Relaxed structures: Ga3Al4N7

The amount of In in Ga3Al4N7 was varied, by putting it in place of one Ga atom (site 1 of 2) in cells of 42 and 28 atoms. In each cell the atoms and the lattice relaxed.

Ga3Al4N7 (R-3m), relaxed in HSE06:
{"group": "R-3m", "cell": {"a": 2.906, "c": 49.856}, "sites": [["Al", "6c", 0, 0, 0.2145], ["Al", "6c", 0, 0, 0.3566], ["Ga", "3b", 0, 0, 0.5], ["Ga", "6c", 0, 0, 0.0711], ["N", "3a", 0, 0, 0], ["N", "6c", 0, 0, 0.1418], ["N", "6c", 0, 0, 0.2871], ["N", "6c", 0, 0, 0.4293]]}

In substituting for Ga (site 1 of 2) in Ga3Al4N7 (R-3m), 11.1% In, relaxed in HSE06:
{"group": "C2/m", "cell": {"a": 5.062, "b": 8.767, "c": 16.812, "beta": 95.76}, "sites": [["Al", "4i", 0.1436, 0, 0.9307], ["Al", "4i", 0.2135, 0.5, 0.6462], ["Al", "8j", 0.1436, 0.3333, 0.9307], ["Al", "8j", 0.2163, 0.1676, 0.6462], ["Ga", "4h", 0, 0.3333, 0.5], ["Ga", "4i", 0.0703, 0.5, 0.2115], ["Ga", "8j", 0.0706, 0.1668, 0.2115], ["In", "2c", 0, 0, 0.5], ["N", "2b", 0, 0.5, 0], ["N", "4g", 0, 0.1668, 0], ["N", "4i", 0.071, 0, 0.713], ["N", "4i", 0.1274, 0.5, 0.4218], ["N", "4i", 0.2119, 0, 0.1375], ["N", "8j", 0.0718, 0.3333, 0.7153], ["N", "8j", 0.1472, 0.1733, 0.4218], ["N", "8j", 0.2129, 0.3337, 0.1376]]}

In substituting for Ga (site 1 of 2) in Ga3Al4N7 (R-3m), 11.1% In, relaxed in PBEsol:
{"group": "C2/m", "cell": {"a": 5.078, "b": 8.796, "c": 16.863, "beta": 95.76}, "sites": [["Al", "4i", 0.1436, 0, 0.9307], ["Al", "4i", 0.2138, 0.5, 0.6462], ["Al", "8j", 0.1435, 0.3333, 0.9307], ["Al", "8j", 0.2162, 0.1675, 0.6462], ["Ga", "4h", 0, 0.3333, 0.5], ["Ga", "4i", 0.0703, 0.5, 0.2116], ["Ga", "8j", 0.0706, 0.1668, 0.2116], ["In", "2c", 0, 0, 0.5], ["N", "2b", 0, 0.5, 0], ["N", "4g", 0, 0.1668, 0], ["N", "4i", 0.071, 0, 0.7129], ["N", "4i", 0.1274, 0.5, 0.4216], ["N", "4i", 0.2118, 0, 0.1375], ["N", "8j", 0.0718, 0.3333, 0.7152], ["N", "8j", 0.1472, 0.1733, 0.4216], ["N", "8j", 0.2129, 0.3337, 0.1375]]}

In substituting for Ga (site 1 of 2) in Ga3Al4N7 (R-3m), 11.1% In, relaxed in r2SCAN:
{"group": "C2/m", "cell": {"a": 5.072, "b": 8.785, "c": 16.848, "beta": 95.76}, "sites": [["Al", "4i", 0.1436, 0, 0.9307], ["Al", "4i", 0.2135, 0.5, 0.6462], ["Al", "8j", 0.1435, 0.3333, 0.9307], ["Al", "8j", 0.2164, 0.1676, 0.6462], ["Ga", "4h", 0, 0.3333, 0.5], ["Ga", "4i", 0.0703, 0.5, 0.2115], ["Ga", "8j", 0.0706, 0.1668, 0.2115], ["In", "2c", 0, 0, 0.5], ["N", "2b", 0, 0.5, 0], ["N", "4g", 0, 0.1668, 0], ["N", "4i", 0.071, 0, 0.7129], ["N", "4i", 0.1273, 0.5, 0.4216], ["N", "4i", 0.2118, 0, 0.1375], ["N", "8j", 0.0718, 0.3333, 0.7153], ["N", "8j", 0.1472, 0.1733, 0.4216], ["N", "8j", 0.2128, 0.3337, 0.1375]]}

In substituting for Ga (site 1 of 2) in Ga3Al4N7 (R-3m), 11.1% In, relaxed in r2SCAN+D3(BJ)-ATM:
{"group": "C2/m", "cell": {"a": 5.06, "b": 8.764, "c": 16.808, "beta": 95.76}, "sites": [["Al", "4i", 0.1436, 0, 0.9307], ["Al", "4i", 0.2135, 0.5, 0.6462], ["Al", "8j", 0.1435, 0.3333, 0.9307], ["Al", "8j", 0.2163, 0.1676, 0.6462], ["Ga", "4h", 0, 0.3333, 0.5], ["Ga", "4i", 0.0703, 0.5, 0.2115], ["Ga", "8j", 0.0706, 0.1668, 0.2115], ["In", "2c", 0, 0, 0.5], ["N", "2b", 0, 0.5, 0], ["N", "4g", 0, 0.1668, 0], ["N", "4i", 0.071, 0, 0.7129], ["N", "4i", 0.1273, 0.5, 0.4216], ["N", "4i", 0.2118, 0, 0.1374], ["N", "8j", 0.0718, 0.3333, 0.7153], ["N", "8j", 0.1472, 0.1733, 0.4216], ["N", "8j", 0.2128, 0.3337, 0.1375]]}

In substituting for Ga (site 1 of 2) in Ga3Al4N7 (R-3m), 16.7% In, relaxed in HSE06:
{"group": "R-3m", "cell": {"a": 2.927, "c": 100.748}, "sites": [["Al", "6c", 0, 0, 0.0708], ["Al", "6c", 0, 0, 0.1411], ["Al", "6c", 0, 0, 0.3569], ["Al", "6c", 0, 0, 0.4272], ["Ga", "3a", 0, 0, 0], ["Ga", "6c", 0, 0, 0.2159], ["Ga", "6c", 0, 0, 0.2861], ["In", "3b", 0, 0, 0.5], ["N", "6c", 0, 0, 0.0349], ["N", "6c", 0, 0, 0.1052], ["N", "6c", 0, 0, 0.1812], ["N", "6c", 0, 0, 0.251], ["N", "6c", 0, 0, 0.3211], ["N", "6c", 0, 0, 0.3928], ["N", "6c", 0, 0, 0.463]]}

In substituting for Ga (site 1 of 2) in Ga3Al4N7 (R-3m), 16.7% In, relaxed in PBEsol:
{"group": "R-3m", "cell": {"a": 2.936, "c": 101.049}, "sites": [["Al", "6c", 0, 0, 0.0708], ["Al", "6c", 0, 0, 0.1411], ["Al", "6c", 0, 0, 0.3569], ["Al", "6c", 0, 0, 0.4272], ["Ga", "3a", 0, 0, 0], ["Ga", "6c", 0, 0, 0.2159], ["Ga", "6c", 0, 0, 0.2861], ["In", "3b", 0, 0, 0.5], ["N", "6c", 0, 0, 0.0349], ["N", "6c", 0, 0, 0.1051], ["N", "6c", 0, 0, 0.1813], ["N", "6c", 0, 0, 0.251], ["N", "6c", 0, 0, 0.3211], ["N", "6c", 0, 0, 0.3928], ["N", "6c", 0, 0, 0.463]]}

In substituting for Ga (site 1 of 2) in Ga3Al4N7 (R-3m), 16.7% In, relaxed in r2SCAN:
{"group": "R-3m", "cell": {"a": 2.933, "c": 100.974}, "sites": [["Al", "6c", 0, 0, 0.0729], ["Al", "6c", 0, 0, 0.1431], ["Al", "6c", 0, 0, 0.359], ["Al", "6c", 0, 0, 0.4292], ["Ga", "3b", 0, 0, 0.5], ["Ga", "6c", 0, 0, 0.2139], ["Ga", "6c", 0, 0, 0.2841], ["In", "3a", 0, 0, 0], ["N", "6c", 0, 0, 0.037], ["N", "6c", 0, 0, 0.1072], ["N", "6c", 0, 0, 0.1789], ["N", "6c", 0, 0, 0.249], ["N", "6c", 0, 0, 0.3187], ["N", "6c", 0, 0, 0.3949], ["N", "6c", 0, 0, 0.4651]]}

In substituting for Ga (site 1 of 2) in Ga3Al4N7 (R-3m), 16.7% In, relaxed in r2SCAN+D3(BJ)-ATM:
{"group": "R-3m", "cell": {"a": 2.926, "c": 100.734}, "sites": [["Al", "6c", 0, 0, 0.0729], ["Al", "6c", 0, 0, 0.1431], ["Al", "6c", 0, 0, 0.359], ["Al", "6c", 0, 0, 0.4292], ["Ga", "3b", 0, 0, 0.5], ["Ga", "6c", 0, 0, 0.2139], ["Ga", "6c", 0, 0, 0.2841], ["In", "3a", 0, 0, 0], ["N", "6c", 0, 0, 0.037], ["N", "6c", 0, 0, 0.1072], ["N", "6c", 0, 0, 0.1789], ["N", "6c", 0, 0, 0.249], ["N", "6c", 0, 0, 0.3187], ["N", "6c", 0, 0, 0.3949], ["N", "6c", 0, 0, 0.4651]]}
